Relaxed structures: Zr3ReAl3Si2

A uniaxial stress strained Zr3ReAl3Si2 along [0001]. Positive strain is tensile. Indices refer to the conventional cell of the ordered crystal (P-62m). The atoms and the rest of the lattice relaxed, so that the only stress is the imposed one.

Zr3ReAl3Si2 (P-62m), relaxed in HSE06:
{"group": "P-62m", "cell": {"a": 6.594, "c": 4.102}, "sites": [["Al", "3g", 0, 0.2364, 0.5], ["Re", "1a", 0, 0, 0], ["Si", "2d", "1/3", "2/3", 0.5], ["Zr", "3f", 0, 0.5753, 0]]}

Zr3ReAl3Si2 (P-62m), +1% uniaxial strain along [0001], relaxed in r2SCAN:
{"group": "P-62m", "cell": {"a": 6.584, "c": 4.152}, "sites": [["Al", "3g", 0, 0.2365, 0.5], ["Re", "1a", 0, 0, 0], ["Si", "2d", "1/3", "2/3", 0.5], ["Zr", "3f", 0, 0.572, 0]]}

Zr3ReAl3Si2 (P-62m), +1% uniaxial strain along [0001], relaxed in PBEsol:
{"group": "P-62m", "cell": {"a": 6.554, "c": 4.117}, "sites": [["Al", "3g", 0, 0.2378, 0.5], ["Re", "1a", 0, 0, 0], ["Si", "2d", "1/3", "2/3", 0.5], ["Zr", "3f", 0, 0.5712, 0]]}

Zr3ReAl3Si2 (P-62m), +1% uniaxial strain along [0001], relaxed in HSE06:
{"group": "P-62m", "cell": {"a": 6.574, "c": 4.142}, "sites": [["Al", "3g", 0, 0.236, 0.5], ["Re", "1a", 0, 0, 0], ["Si", "2d", "1/3", "2/3", 0.5], ["Zr", "3f", 0, 0.5736, 0]]}

Zr3ReAl3Si2 (P-62m), +2% uniaxial strain along [0001], relaxed in r2SCAN:
{"group": "P-62m", "cell": {"a": 6.565, "c": 4.193}, "sites": [["Al", "3g", 0, 0.2361, 0.5], ["Re", "1a", 0, 0, 0], ["Si", "2d", "1/3", "2/3", 0.5], ["Zr", "3f", 0, 0.5708, 0]]}

Zr3ReAl3Si2 (P-62m), +2% uniaxial strain along [0001], relaxed in PBEsol:
{"group": "P-62m", "cell": {"a": 6.534, "c": 4.158}, "sites": [["Al", "3g", 0, 0.2373, 0.5], ["Re", "1a", 0, 0, 0], ["Si", "2d", "1/3", "2/3", 0.5], ["Zr", "3f", 0, 0.5698, 0]]}

Zr3ReAl3Si2 (P-62m), +2% uniaxial strain along [0001], relaxed in HSE06:
{"group": "P-62m", "cell": {"a": 6.555, "c": 4.183}, "sites": [["Al", "3g", 0, 0.2357, 0.5], ["Re", "1a", 0, 0, 0], ["Si", "2d", "1/3", "2/3", 0.5], ["Zr", "3f", 0, 0.5722, 0]]}

Zr3ReAl3Si2 (P-62m), +3% uniaxial strain along [0001], relaxed in r2SCAN:
{"group": "P-62m", "cell": {"a": 6.546, "c": 4.234}, "sites": [["Al", "3g", 0, 0.2358, 0.5], ["Re", "1a", 0, 0, 0], ["Si", "2d", "1/3", "2/3", 0.5], ["Zr", "3f", 0, 0.5695, 0]]}

Zr3ReAl3Si2 (P-62m), +3% uniaxial strain along [0001], relaxed in PBEsol:
{"group": "P-62m", "cell": {"a": 6.515, "c": 4.199}, "sites": [["Al", "3g", 0, 0.2369, 0.5], ["Re", "1a", 0, 0, 0], ["Si", "2d", "1/3", "2/3", 0.5], ["Zr", "3f", 0, 0.5685, 0]]}

Zr3ReAl3Si2 (P-62m), +3% uniaxial strain along [0001], relaxed in HSE06:
{"group": "P-62m", "cell": {"a": 6.537, "c": 4.224}, "sites": [["Al", "3g", 0, 0.2354, 0.5], ["Re", "1a", 0, 0, 0], ["Si", "2d", "1/3", "2/3", 0.5], ["Zr", "3f", 0, 0.5709, 0]]}

Zr3ReAl3Si2 (P-62m), +3% uniaxial strain along [0001], other dimensions held, relaxed in r2SCAN:
{"group": "P-62m", "cell": {"a": 6.604, "c": 4.234}, "sites": [["Al", "3g", 0, 0.2356, 0.5], ["Re", "1a", 0, 0, 0], ["Si", "2d", "1/3", "2/3", 0.5], ["Zr", "3f", 0, 0.5731, 0]]}

Zr3ReAl3Si2 (P-62m), +3% uniaxial strain along [0001], other dimensions held, relaxed in PBEsol:
{"group": "P-62m", "cell": {"a": 6.575, "c": 4.199}, "sites": [["Al", "3g", 0, 0.2367, 0.5], ["Re", "1a", 0, 0, 0], ["Si", "2d", "1/3", "2/3", 0.5], ["Zr", "3f", 0, 0.5716, 0]]}

Zr3ReAl3Si2 (P-62m), +3% uniaxial strain along [0001], other dimensions held, relaxed in HSE06:
{"group": "P-62m", "cell": {"a": 6.595, "c": 4.224}, "sites": [["Al", "3g", 0, 0.2353, 0.5], ["Re", "1a", 0, 0, 0], ["Si", "2d", "1/3", "2/3", 0.5], ["Zr", "3f", 0, 0.5763, 0]]}
